Relaxed structures: YCuSnS3

In YCuSnS3, one Cu atom in 6 was replaced by Co, Zn or Hg. All runs used one cell of 36 atoms, in which the atoms and the lattice relaxed.

YCuSnS3 (Ama2), relaxed in r2SCAN+rVV10:
{"group": "Ama2", "cell": {"a": 10.225, "b": 12.747, "c": 3.968}, "sites": [["Cu", "4b", 0.25, 0.4719, 0.0277], ["S", "4b", 0.25, 0.0766, 0.0099], ["S", "8c", 0.0684, 0.3631, 0.9966], ["Sn", "4b", 0.25, 0.2555, 0.6494], ["Y", "4a", 0, 0, 0.9986]]}

Co substituting for Cu in YCuSnS3 (Ama2), 1 in 6, spin-polarized, relaxed in r2SCAN:
36
Lattice="0 6.4356 6.0269 0 6.4246 -6.0146 -10.2793 0 0" pbc="T T T"
S -9.517 4.726 -4.007
S -5.902 4.726 -4.007
Co -7.709 6.317 -3.969
S -4.437 8.125 -4.039
S -0.702 8.125 -4.039
Cu -2.57 6.744 -3.901
S -2.57 5.431 -1.966
Y -10.275 6.416 -2.001
Y -5.144 6.416 -2.001
S -7.709 7.413 -1.929
Sn -7.709 3.338 -1.364
Sn -2.57 9.548 -1.35
S -7.709 0.961 -0.036
S -9.569 4.695 -0.003
S -5.85 4.695 -0.003
S -4.424 8.158 -0.016
S -0.716 8.158 -0.016
S -2.57 11.851 0.038
Y -10.275 12.826 -0.01
Y -5.144 12.826 -0.01
Cu -7.709 6.088 0.131
Cu -2.57 6.76 0.115
Sn -2.57 3.117 0.665
Sn -7.709 9.773 0.676
S -2.57 5.44 2.04
Y -5.137 6.44 2.001
Y -0.002 6.44 2.001
S -7.709 7.425 2.039
Sn -7.709 3.302 2.661
Sn -2.57 9.553 2.679
S -9.574 4.689 3.978
S -5.845 4.689 3.978
S -4.424 8.153 4.007
S -0.715 8.153 4.007
Cu -7.709 6.08 4.069
Cu -2.57 6.752 4.123

Co substituting for Cu in YCuSnS3 (Ama2), 1 in 6, spin-polarized, relaxed in PBEsol:
36
Lattice="0 6.3438 5.8153 0 6.3331 -5.8036 -10.0853 0 0" pbc="T T T"
Y -10.083 6.319 -5.768
Y -5.045 6.319 -5.768
S -9.313 4.57 -3.831
S -5.815 4.57 -3.831
Co -7.564 6.071 -3.806
Cu -2.521 6.692 -3.752
S -4.353 8.09 -3.832
S -0.689 8.09 -3.832
S -2.521 5.337 -1.862
Y -10.074 6.312 -1.896
Y -5.054 6.312 -1.896
S -7.564 7.298 -1.886
Sn -7.564 3.323 -1.57
Sn -2.521 9.426 -1.5
S -4.355 8.105 0.026
S -0.688 8.105 0.026
S -7.564 0.981 0.077
S -9.384 4.572 0.052
S -5.743 4.572 0.052
Cu -7.564 5.99 0.121
Cu -2.521 6.71 0.115
S -2.521 11.674 0.082
Sn -2.521 3.09 0.443
Sn -7.564 9.56 0.404
S -2.521 5.357 2.006
Y -5.041 6.348 1.978
Y -0.001 6.348 1.978
S -7.564 7.337 2.021
Sn -7.564 3.235 2.362
Sn -2.521 9.422 2.39
S -9.394 4.575 3.903
S -5.734 4.575 3.903
S -4.345 8.11 3.922
S -0.697 8.11 3.922
Cu -7.564 5.971 4
Cu -2.521 6.7 3.998

Co substituting for Cu in YCuSnS3 (Ama2), 1 in 6, spin-polarized, relaxed in r2SCAN+rVV10:
36
Lattice="0 6.3759 5.9755 0 6.3663 -5.9647 -10.2128 0 0" pbc="T T T"
S -9.468 4.65 -3.964
S -5.852 4.65 -3.964
S -4.419 8.081 -3.995
S -0.687 8.081 -3.995
Co -7.66 6.229 -3.926
Cu -2.553 6.707 -3.86
Y -10.207 6.356 -1.975
Y -5.112 6.356 -1.975
S -2.553 5.383 -1.937
S -7.66 7.347 -1.902
Sn -7.66 3.3 -1.414
Sn -2.553 9.472 -1.387
S -7.66 0.959 -0.022
S -9.516 4.62 0.006
S -5.804 4.62 0.006
S -4.407 8.114 -0.006
S -0.7 8.114 -0.006
S -2.553 11.743 0.048
Y -10.21 12.71 -0.003
Y -5.109 12.71 -0.003
Cu -7.66 6.009 0.137
Cu -2.553 6.723 0.123
Sn -2.553 3.1 0.61
Sn -7.66 9.667 0.619
S -2.553 5.389 2.034
Y -5.104 6.38 1.992
Y -0.003 6.38 1.992
S -7.66 7.357 2.034
Sn -7.66 3.258 2.588
Sn -2.553 9.481 2.607
S -9.523 4.616 3.954
S -5.796 4.616 3.954
S -4.406 8.108 3.982
S -0.701 8.108 3.982
Cu -7.66 5.998 4.051
Cu -2.553 6.714 4.096

Zn substituting for Cu in YCuSnS3 (Ama2), 1 in 6, relaxed in r2SCAN:
36
Lattice="0 6.4859 6.0354 0 6.4529 -5.9993 -10.3133 0 0" pbc="T T T"
S -9.559 4.753 -4.02
S -5.911 4.753 -4.02
S -4.478 8.171 -4.022
S -0.679 8.171 -4.022
Zn -7.735 6.213 -3.931
Cu -2.578 6.835 -3.89
S -2.578 5.459 -1.983
Y -5.082 6.476 -1.956
Y -0.074 6.476 -1.956
S -7.735 7.454 -1.956
Sn -7.735 3.39 -1.308
Sn -2.578 9.542 -1.343
S -7.735 0.98 0.011
S -9.606 4.73 0.002
S -5.864 4.73 0.002
S -4.477 8.218 0.013
S -0.679 8.218 0.013
S -2.578 11.941 0.025
Cu -7.735 6.113 0.136
Cu -2.578 6.864 0.122
Sn -2.578 3.089 0.668
Sn -7.735 9.708 0.691
S -2.578 5.486 2.024
Y -5.137 6.457 2.018
Y -0.019 6.457 2.018
S -7.735 7.437 2.062
Sn -7.735 3.425 2.671
Sn -2.578 9.536 2.666
S -9.603 4.734 4.017
S -5.867 4.734 4.017
S -4.473 8.219 3.992
S -0.684 8.219 3.992
Cu -2.578 6.86 4.111
Cu -7.735 6.112 4.153
Y -5.095 6.49 5.988
Y -0.062 6.49 5.988

Zn substituting for Cu in YCuSnS3 (Ama2), 1 in 6, relaxed in PBEsol:
36
Lattice="0 6.3612 5.8245 0 6.3532 -5.8158 -10.1139 0 0" pbc="T T T"
S -9.401 4.613 -3.846
S -5.77 4.613 -3.846
Zn -7.585 6.074 -3.786
Cu -2.528 6.723 -3.765
S -4.378 8.104 -3.839
S -0.679 8.104 -3.839
S -2.528 5.329 -1.874
Y -4.999 6.371 -1.859
Y -0.058 6.371 -1.859
S -7.585 7.366 -1.849
Sn -7.585 3.33 -1.493
Sn -2.528 9.405 -1.539
Y -5.005 0.012 0.003
Y -0.052 0.012 0.003
S -7.585 1 0.032
S -9.441 4.574 0.043
S -5.73 4.574 0.043
Cu -7.585 5.955 0.121
Cu -2.528 6.747 0.113
S -4.381 8.14 0.06
S -0.676 8.14 0.06
S -2.528 11.697 0.053
Sn -2.528 3.061 0.426
Sn -7.585 9.555 0.416
S -2.528 5.351 1.998
Y -5.05 6.346 1.988
Y -0.007 6.346 1.988
S -7.585 7.34 2.005
Sn -7.585 3.388 2.345
Sn -2.528 9.375 2.345
S -9.436 4.578 3.93
S -5.735 4.578 3.93
S -4.378 8.137 3.909
S -0.679 8.137 3.909
Cu -7.585 5.955 4.005
Cu -2.528 6.748 3.985

Zn substituting for Cu in YCuSnS3 (Ama2), 1 in 6, relaxed in r2SCAN+rVV10:
36
Lattice="0 6.4221 5.9684 0 6.3977 -5.9416 -10.2407 0 0" pbc="T T T"
S -9.509 4.68 -3.972
S -5.852 4.68 -3.972
S -4.452 8.134 -3.969
S -0.668 8.134 -3.969
Zn -7.681 6.128 -3.881
Cu -2.56 6.792 -3.846
S -2.56 5.399 -1.949
Y -5.053 6.422 -1.931
Y -0.068 6.422 -1.931
S -7.681 7.393 -1.924
Sn -7.681 3.347 -1.357
Sn -2.56 9.476 -1.393
S -7.681 0.977 0.02
S -9.557 4.651 0.006
S -5.804 4.651 0.006
S -4.455 8.175 0.024
S -0.665 8.175 0.024
S -2.56 11.824 0.034
Cu -7.681 6.017 0.139
Cu -2.56 6.82 0.125
Sn -2.56 3.083 0.599
Sn -7.681 9.609 0.612
S -2.56 5.423 2.015
Y -5.105 6.397 2.003
Y -0.015 6.397 2.003
S -7.681 7.372 2.044
Sn -7.681 3.385 2.58
Sn -2.56 9.467 2.574
S -9.552 4.655 3.984
S -5.809 4.655 3.984
S -4.45 8.174 3.958
S -0.671 8.174 3.958
Cu -7.681 6.019 4.115
Cu -2.56 6.818 4.076
Y -5.064 6.432 5.933
Y -0.057 6.432 5.933

Hg substituting for Cu in YCuSnS3 (Ama2), 1 in 6, relaxed in r2SCAN:
36
Lattice="0 6.5307 6.1224 0 6.4313 -6.0138 -10.2956 0 0" pbc="T T T"
S -4.533 8.245 -4.118
S -0.615 8.245 -4.118
S -10.188 4.612 -3.957
S -5.255 4.612 -3.957
Hg -7.722 5.481 -3.695
Cu -2.574 7.374 -3.475
Y -10.272 6.544 -2.002
Y -5.171 6.544 -2.002
S -2.574 5.743 -1.878
S -7.722 7.753 -1.648
Sn -7.722 3.297 -1.305
Sn -2.574 9.581 -1.341
S -7.722 0.931 -0.01
S -9.614 4.755 -0.036
S -5.829 4.755 -0.036
S -2.574 11.845 -0.02
S -4.463 8.256 0.059
S -0.684 8.256 0.059
Cu -2.574 6.912 0.288
Cu -7.722 5.921 0.393
Sn -7.722 9.379 0.431
Sn -2.574 3.17 0.553
S -2.574 5.448 2.062
Y -5.1 6.503 2.097
Y -0.048 6.503 2.097
S -7.722 7.414 2.124
Sn -2.574 10.289 2.471
Sn -7.722 3.407 2.649
S -9.57 4.715 4.051
S -5.873 4.715 4.051
Cu -2.574 6.842 4.116
S -4.424 8.168 4.07
S -0.723 8.168 4.07
Cu -7.722 6.068 4.304
Y -5.109 6.5 6.044
Y -0.039 6.5 6.044

Hg substituting for Cu in YCuSnS3 (Ama2), 1 in 6, relaxed in PBEsol:
36
Lattice="0 6.3881 5.8789 0 6.3553 -5.8432 -10.0939 0 0" pbc="T T T"
S -9.873 4.453 -3.863
S -5.268 4.453 -3.863
S -4.374 8.122 -3.89
S -0.673 8.122 -3.89
Cu -2.523 6.771 -3.777
Hg -7.57 5.717 -3.659
Y -5.043 6.386 -1.901
Y -0.004 6.386 -1.901
S -2.523 5.462 -1.835
S -7.57 7.586 -1.599
Sn -7.57 3.291 -1.474
Sn -2.523 9.47 -1.497
S -7.57 1.015 -0.029
S -9.4 4.615 0.041
S -5.741 4.615 0.041
S -4.352 8.15 0.038
S -0.695 8.15 0.038
Y -5.023 12.737 0.035
Y -0.024 12.737 0.035
S -2.523 11.739 0.06
Cu -7.57 5.987 0.213
Cu -2.523 6.765 0.169
Sn -2.523 3.076 0.388
Sn -7.57 9.498 0.362
S -2.523 5.366 2.009
Y -5.02 6.408 2.019
Y -0.027 6.408 2.019
S -7.57 7.379 2.053
Sn -2.523 9.798 2.326
Sn -7.57 3.314 2.388
S -9.389 4.597 3.937
S -5.751 4.597 3.937
Cu -7.57 6.007 4.016
Cu -2.523 6.714 3.987
S -4.321 8.123 3.968
S -0.726 8.123 3.968

Hg substituting for Cu in YCuSnS3 (Ama2), 1 in 6, relaxed in r2SCAN+rVV10:
36
Lattice="0 6.444 6.063 0 6.3577 -5.968 -10.2133 0 0" pbc="T T T"
S -4.488 8.152 -4.055
S -0.618 8.152 -4.055
S -10.065 4.516 -3.956
S -5.255 4.516 -3.956
Hg -7.66 5.537 -3.66
Cu -2.553 7.135 -3.53
Y -10.193 6.435 -1.975
Y -5.127 6.435 -1.975
S -2.553 5.577 -1.86
S -7.66 7.649 -1.594
Sn -7.66 3.26 -1.354
Sn -2.553 9.507 -1.376
S -7.66 0.944 -0.016
S -9.526 4.664 -0.006
S -5.794 4.664 -0.006
S -4.423 8.169 0.043
S -0.684 8.169 0.043
S -2.553 11.734 0.005
Cu -2.553 6.812 0.244
Cu -7.66 5.942 0.306
Sn -7.66 9.389 0.444
Sn -2.553 3.135 0.536
S -2.553 5.385 2.053
Y -5.071 6.432 2.064
Y -0.036 6.432 2.064
S -7.66 7.369 2.113
Sn -2.553 9.954 2.522
Sn -7.66 3.331 2.589
S -9.503 4.644 4.016
S -5.817 4.644 4.016
S -4.377 8.129 4.028
S -0.73 8.129 4.028
Cu -2.553 6.75 4.097
Cu -7.66 6.022 4.203
Y -5.065 6.419 6.002
Y -0.042 6.419 6.002
